Relaxed structures: TaMoN

The amount of Ag in TaMoN was varied, by putting it in place of one Mo atom in cells of 24 and 12 atoms. In each cell the atoms and the lattice relaxed.

TaMoN (P4/nmm), relaxed in rev-vdW-DF2 (CP2K):
{"group": "P4/nmm", "origin": 2, "cell": {"a": 3.074, "c": 7.804}, "sites": [["Mo", "2c", 0.25, 0.25, 0.403], ["N", "2c", 0.25, 0.25, 0.1234], ["Ta", "2c", 0.25, 0.25, 0.8361]]}

Ag substituting for Mo in TaMoN (P4/nmm), 12.5% Ag, relaxed in r2SCAN (our DFT code):
{"group": "I4mm", "cell": {"a": 6.119, "c": 15.924}, "sites": [["Ag", "2a", 0, 0, 0.2971], ["Mo", "2a", 0, 0, 0.8002], ["Mo", "4b", 0, 0.5, 0.2981], ["Mo", "8c", 0.248, 0.248, 0.6988], ["N", "2a", 0, 0, 0.4489], ["N", "2a", 0, 0, 0.9397], ["N", "4b", 0, 0.5, 0.4385], ["N", "8c", 0.2493, 0.2493, 0.0612], ["Ta", "2a", 0, 0, 0.082], ["Ta", "2a", 0, 0, 0.5828], ["Ta", "4b", 0, 0.5, 0.0826], ["Ta", "8c", 0.2486, 0.2486, 0.4177]]}

Ag substituting for Mo in TaMoN (P4/nmm), 12.5% Ag, relaxed in PBEsol (our DFT code):
{"group": "I4mm", "cell": {"a": 6.1, "c": 15.77}, "sites": [["Ag", "2a", 0, 0, 0.2977], ["Mo", "2a", 0, 0, 0.8003], ["Mo", "4b", 0, 0.5, 0.298], ["Mo", "8c", 0.2484, 0.2484, 0.6989], ["N", "2a", 0, 0, 0.4485], ["N", "2a", 0, 0, 0.9391], ["N", "4b", 0, 0.5, 0.4372], ["N", "8c", 0.2496, 0.2496, 0.062], ["Ta", "2a", 0, 0, 0.0807], ["Ta", "2a", 0, 0, 0.5824], ["Ta", "4b", 0, 0.5, 0.0809], ["Ta", "8c", 0.2485, 0.2485, 0.4188]]}

Ag substituting for Mo in TaMoN (P4/nmm), 12.5% Ag, relaxed in r2SCAN+SOC (our DFT code):
{"group": "I4mm", "cell": {"a": 6.117, "c": 15.929}, "sites": [["Ag", "2a", 0, 0, 0.2972], ["Mo", "2a", 0, 0, 0.8002], ["Mo", "4b", 0, 0.5, 0.2982], ["Mo", "8c", 0.2481, 0.2481, 0.6988], ["N", "2a", 0, 0, 0.4491], ["N", "2a", 0, 0, 0.9397], ["N", "4b", 0, 0.5, 0.4386], ["N", "8c", 0.2492, 0.2492, 0.0611], ["Ta", "2a", 0, 0, 0.082], ["Ta", "2a", 0, 0, 0.5828], ["Ta", "4b", 0, 0.5, 0.0826], ["Ta", "8c", 0.2486, 0.2486, 0.4176]]}

Ag substituting for Mo in TaMoN (P4/nmm), 12.5% Ag, relaxed in HSE06 (our DFT code):
{"group": "I4mm", "cell": {"a": 6.105, "c": 15.812}, "sites": [["Ag", "2a", 0, 0, 0.2972], ["Mo", "2a", 0, 0, 0.7996], ["Mo", "4b", 0, 0.5, 0.2975], ["Mo", "8c", 0.2476, 0.2476, 0.6992], ["N", "2a", 0, 0, 0.4486], ["N", "2a", 0, 0, 0.9395], ["N", "4b", 0, 0.5, 0.4379], ["N", "8c", 0.2492, 0.2492, 0.0616], ["Ta", "2a", 0, 0, 0.0823], ["Ta", "2a", 0, 0, 0.5828], ["Ta", "4b", 0, 0.5, 0.0823], ["Ta", "8c", 0.2492, 0.2492, 0.4178]]}

Ag substituting for Mo in TaMoN (P4/nmm), 12.5% Ag, relaxed in rev-vdW-DF2 (CP2K):
{"group": "I4mm", "cell": {"a": 6.115, "c": 15.904}, "sites": [["Ag", "2a", 0, 0, 0.2979], ["Mo", "2a", 0, 0, 0.8005], ["Mo", "4b", 0, 0.5, 0.2981], ["Mo", "8c", 0.2481, 0.2481, 0.6987], ["N", "2a", 0, 0, 0.4491], ["N", "2a", 0, 0, 0.9397], ["N", "4b", 0, 0.5, 0.4381], ["N", "8c", 0.2495, 0.2495, 0.0613], ["Ta", "2a", 0, 0, 0.0808], ["Ta", "2a", 0, 0, 0.5821], ["Ta", "4b", 0, 0.5, 0.0808], ["Ta", "8c", 0.2486, 0.2486, 0.419]]}

Ag substituting for Mo in TaMoN (P4/nmm), 25% Ag, relaxed in r2SCAN (our DFT code):
12
Lattice="-3.0341 3.0341 0 -3.0341 -3.0341 0 3.0341 0 8.1601" pbc="T T T"
N -3.034 -1.517 1
N -3.034 1.517 1
Ta -4.551 0 1.293
Ta -1.517 0 1.36
Mo -3.034 -1.517 3.193
Mo -3.034 1.517 3.193
Mo -1.517 0 4.849
Ag 1.517 0 4.873
Ta 0 -1.517 6.847
Ta 0 1.517 6.847
N -1.517 0 7.142
N 1.517 0 7.363

Ag substituting for Mo in TaMoN (P4/nmm), 25% Ag, relaxed in PBEsol (our DFT code):
12
Lattice="-3.025 3.025 0 -3.025 -3.025 0 3.025 0 8.0744" pbc="T T T"
N -3.025 -1.512 1.004
N -3.025 1.512 1.004
Ta -4.537 0 1.235
Ta -1.512 0 1.345
Mo -3.025 -1.512 3.165
Mo -3.025 1.512 3.165
Mo -1.512 0 4.787
Ag 1.512 0 4.832
Ta 0 -1.512 6.795
Ta 0 1.512 6.795
N -1.512 0 7.032
N 1.512 0 7.287

Ag substituting for Mo in TaMoN (P4/nmm), 25% Ag, relaxed in r2SCAN+SOC (our DFT code):
12
Lattice="-3.0325 3.0325 0 -3.0325 -3.0325 0 3.0325 0 8.1663" pbc="T T T"
N -3.032 -1.516 1
N -3.032 1.516 1
Ta -4.549 0 1.295
Ta -1.516 0 1.362
Mo -3.032 -1.516 3.194
Mo -3.032 1.516 3.194
Mo -1.516 0 4.854
Ag 1.516 0 4.876
Ta 0 -1.516 6.851
Ta 0 1.516 6.851
N -1.516 0 7.149
N 1.516 0 7.372

Ag substituting for Mo in TaMoN (P4/nmm), 25% Ag, relaxed in HSE06 (our DFT code):
12
Lattice="-3.0278 3.0278 0 -3.0278 -3.0278 0 3.0278 0 8.1047" pbc="T T T"
N -3.028 -1.514 1
N -3.028 1.514 1
Ta -4.542 0 1.277
Ta -1.514 0 1.354
Mo -3.028 -1.514 3.174
Mo -3.028 1.514 3.174
Mo -1.514 0 4.8
Ag 1.514 0 4.843
Ta 0 -1.514 6.808
Ta 0 1.514 6.808
N -1.514 0 7.08
N 1.514 0 7.311

Ag substituting for Mo in TaMoN (P4/nmm), 25% Ag, relaxed in rev-vdW-DF2 (CP2K):
12
Lattice="-3.032 3.032 0 -3.032 -3.032 0 3.032 0 8.1562" pbc="T T T"
N -3.032 -1.516 1.001
N -3.032 1.516 1.001
Ta -4.548 0 1.254
Ta -1.516 0 1.346
Mo -3.032 -1.516 3.19
Mo -3.032 1.516 3.19
Mo -1.516 0 4.84
Ag 1.516 0 4.886
Ta 0 -1.516 6.869
Ta 0 1.516 6.869
N -1.516 0 7.124
N 1.516 0 7.367
